Na2HI (P4/mmm)

This crystal was derived from Rb2HCl (P4/mmm) by replacing Rb by Na, then replacing Cl by I.

VASP relaxed the cell in HSE06, with PBE PAW potentials (H, Na_pv, I_GW), a 520 eV cutoff, Gaussian smearing of 0.02 eV, 25% exact exchange screened at 0.2 1/Å, and energies, forces and stresses corrected to twice the k-points along each axis by r2SCAN's change. That geometry also served for RPA@r2SCAN (VASP). A copy was also relaxed with r2SCAN (VASP).

Computing times, on virtual CPUs of a shared Intel Xeon server
Method | k-points | One run
HSE06 (VASP) | 6×6×4 | 6.4 min on 4 CPUs
r2SCAN (VASP) | 8×8×5 | 2.5 min on 1 CPU
SCAN (VASP) | 8×8×5 | 1.8 min on 1 CPU
MS0 (VASP) | 8×8×5 | 3 min on 1 CPU
r2SCANh (VASP) | 4×4×3 | 3.2 min on 1 CPU
RPA@r2SCAN (VASP) | n/a | 53 min on 16 CPUs
HSE06+BSE (VASP) | 9×9×6 | 37 min on 16 CPUs
One run is the wall time to compute the 4-atom cell from scratch, at fixed geometry with those k-points, plus any analysis of its bands, orbitals and charges, which differs between methods. Semilocal runs correct the energies, forces and stresses of HSE06 (VASP) for a coarse k-mesh, and a single run's time leaves them out. The time of a method with +BSE in its name includes its semilocal bands and screening, but not the run whose gap it borrows. The RPA's time for a cell covers about twenty starts of its program, on the primitive cell and several k-meshes, which count as one run.

A machine-learned potential finds that this structure, once disturbed, distorts and gains at least 161 meV per atom. Spin-orbit coupling is left out of the properties listed below, though the crystal holds I. The formation energy's elemental references include the I2 molecule. The RPA's numerical error is about 5 meV per atom in a crystal with a clear gap and 15 in one without, or at times three times that, so it doesn't resolve smaller differences. Optical values are for the mean permittivity over polarisations, from direct transitions, broadened by 0.1 eV or more, and lack excitons, local fields and phonons. They have a k-mesh of their own (22×22×14), which can leave them a few per cent off. For HSE06 they come from its own bands, often on a coarser mesh. The onset of absorption is not the band gap. In tests on known crystals, it was typically 23% too low in PBEsol and 8% too low in r2SCAN, but 9% too high with the hybrid HSE06. The HSE06 k-mesh is coarse, which can put its gap about 0.05 eV off.

The crystal is tetragonal (P4/mmm). Its primitive cell in fractional coordinates:
a, b, c = 4.298, 4.298, 6.002 Å; α, β, γ = 90°, 90°, 90°
H 0 0 0.5
I 0.5 0.5 0
Na 0 0 0
Na 0.5 0.5 0.5

Method | Band gap (eV) | Formation energy (eV/atom) | Volume per atom (Å³) | Onset of strong absorption (10 per μm), in eV
HSE06 | 3.71 | −0.645 | 27.72 | 4.37
r2SCAN | 3.41 | −0.744 | 27.38 | 4.03
RPA@r2SCAN | n/a | −0.785 | n/a | n/a

In HSE06 the gap is indirect; the valence edge is mainly H s; the conduction edge is mainly Na s and I s. All-electron LDA in the program Elk disagrees on the band gap, giving 2.48 eV. Excitons were added by the Bethe-Salpeter equation (HSE06+BSE, in VASP), on PBEsol bands moved rigidly to the gap of HSE06. In tests, such excitons' binding energies lay up to 35% above those of published calculations. The ions are held still. In a polar crystal their screening weakens the real binding, at times severalfold if it is well under 1 eV. The equation's k-mesh and limited bands can put its refractive index 5% off, or 10% near the absorption edge. HSE06's gap is often 1 to 3 eV too narrow in a wide-gap crystal, and about 1 eV in a thin film, which puts the excitons too low by as much, and an index up to 15% too high. In HSE06+BSE, the lowest direct exciton's binding energy is 0.56 eV, the lowest bright exciton's energy is 3.37 eV, the onset of strong absorption is 3.18 eV and the mean refractive index at 589 nm is 2.20. The binding energy counts from the smallest direct gap, and that exciton is bright.

At 0 K, PBEsol in the program VASP finds it unstable, with imaginary vibration at the zone centre (down to 188i cm⁻¹).